Relaxed structures: Ti2IrPtSi4

Shear strain was applied to Ti2IrPtSi4 between [010] and [100]. The strain is the decrease of the right angle between them, in hundredths of a radian. Indices refer to the conventional cell of the ordered crystal (Pm). Only the atoms relaxed in the strained cells.

Ti2IrPtSi4 (Pm), +0.75% shear strain between [010] and [100], relaxed in PBEsol:
8
Lattice="0.0174 4.6465 -0.0003 3.8102 0.0143 0 -0.0004 -0.1162 -6.4083" pbc="T T T"
Si 3.815 1.62 -6.15
Pt 0.019 4.023 -5.243
Ti 1.909 1.594 -4.351
Si 1.925 3.814 -3.436
Si 0.003 0.58 -2.914
Ir 3.819 2.822 -2.027
Ti 1.91 0.655 -1.152
Si 1.909 3.069 -0.36

Ti2IrPtSi4 (Pm), +1.5% shear strain between [010] and [100], relaxed in PBEsol:
8
Lattice="0.0349 4.6465 -0.0003 3.8102 0.0286 0 -0.0009 -0.1162 -6.4083" pbc="T T T"
Si 3.819 1.635 -6.15
Pt 0.038 4.024 -5.243
Ti 1.914 1.602 -4.351
Si 1.944 3.821 -3.437
Si 0.006 0.58 -2.914
Ir 3.828 2.836 -2.027
Ti 1.915 0.662 -1.152
Si 1.913 3.076 -0.36

Ti2IrPtSi4 (Pm), +2.25% shear strain between [010] and [100], relaxed in PBEsol:
8
Lattice="0.0523 4.6465 -0.0003 3.8102 0.0428 0 -0.0013 -0.1162 -6.4083" pbc="T T T"
Si 3.823 1.65 -6.149
Pt 0.058 4.025 -5.242
Ti 1.918 1.609 -4.351
Si 1.964 3.829 -3.438
Si 0.009 0.58 -2.913
Ir 3.837 2.849 -2.027
Ti 1.919 0.669 -1.151
Si 1.916 3.082 -0.362
